Relaxed structures: GeSi3O8

One point defect at a time was put into GeSi3O8: O vacancy (site 2 of 4); Si vacancy (site 3 of 3). The perfect cell has 36 atoms. Its lattice was held, and the atoms relaxed.

GeSi3O8 (Pmmm), relaxed in PBEsol (VASP):
{"group": "Pmmm", "cell": {"a": 2.734, "b": 6.004, "c": 6.033}, "sites": [["Ge", "1a", 0, 0, 0], ["O", "2o", 0.5, 0.2044, 0], ["O", "2p", 0.5, 0.3072, 0.5], ["O", "2q", 0, 0, 0.3136], ["O", "2r", 0, 0.5, 0.1936], ["Si", "1d", 0.5, 0, 0.5], ["Si", "1f", 0.5, 0.5, 0], ["Si", "1g", 0, 0.5, 0.5]]}

A neutral O vacancy (site 2 of 4) in GeSi3O8 (Pmmm), 36-atom cell, relaxed in PBEsol (VASP):
{"group": "Pmm2", "cell": {"a": 6.033, "b": 8.201, "c": 6.004}, "sites": [["Ge", "1b", 0, 0.5, 0.0013], ["Ge", "2g", 0, 0.1663, 0.9989], ["O", "1a", 0, 0, 0.204], ["O", "1a", 0, 0, 0.7957], ["O", "1c", 0.5, 0, 0.301], ["O", "2f", 0.1933, 0.5, 0.4988], ["O", "2f", 0.3132, 0.5, 0.002], ["O", "2g", 0, 0.3319, 0.2045], ["O", "2g", 0, 0.3337, 0.7959], ["O", "2h", 0.5, 0.3306, 0.3074], ["O", "2h", 0.5, 0.3346, 0.6939], ["O", "4i", 0.1933, 0.1652, 0.5019], ["O", "4i", 0.314, 0.1651, 0.9934], ["Si", "1a", 0, 0, 0.5007], ["Si", "1c", 0.5, 0, 0.0082], ["Si", "1d", 0.5, 0.5, 0.4979], ["Si", "2g", 0, 0.3333, 0.5007], ["Si", "2h", 0.5, 0.1604, 0.5069], ["Si", "2h", 0.5, 0.3334, 0.9994]]}

A neutral Si vacancy (site 3 of 3) in GeSi3O8 (Pmmm), 36-atom cell, spin-polarized, relaxed in PBEsol (VASP):
{"group": "Pmmm", "cell": {"a": 6.004, "b": 6.033, "c": 8.201}, "sites": [["Ge", "1a", 0, 0, 0], ["Ge", "2q", 0, 0, 0.3336], ["O", "2j", 0.2053, 0, 0.5], ["O", "2l", 0.3079, 0.5, 0.5], ["O", "2m", 0, 0.3132, 0], ["O", "2o", 0.5, 0.1788, 0], ["O", "4u", 0, 0.3113, 0.3364], ["O", "4v", 0.5, 0.1927, 0.3341], ["O", "4w", 0.2039, 0, 0.168], ["O", "4x", 0.2931, 0.5, 0.1838], ["Si", "1d", 0.5, 0, 0.5], ["Si", "1g", 0, 0.5, 0.5], ["Si", "2r", 0, 0.5, 0.1665], ["Si", "2s", 0.5, 0, 0.1694], ["Si", "2t", 0.5, 0.5, 0.3276]]}
